Relaxed structures: ZrO2

The crystal structure of ZrO2 was changed from P3121 to anatase, rutile, C2/m or Pbca. The composition was held, and the atoms and the lattice relaxed within each structure's symmetry.

ZrO2 (P3121), relaxed in r2SCAN (VASP):
{"group": "P3_121", "cell": {"a": 6.212, "c": 6.821}, "sites": [["O", "6c", 0.2138, 0.7841, 0.4992], ["Zr", "3a", 0, 0.4994, "2/3"]]}

ZrO2 (Pbca), relaxed in r2SCAN (VASP):
{"group": "Pbca", "cell": {"a": 5.557, "b": 9.992, "c": 5.781}, "sites": [["O", "8c", 0.0238, 0.7319, 0.8762], ["O", "8c", 0.1699, 0.5148, 0.6554], ["Zr", "8c", 0.1484, 0.1298, 0.9069]]}
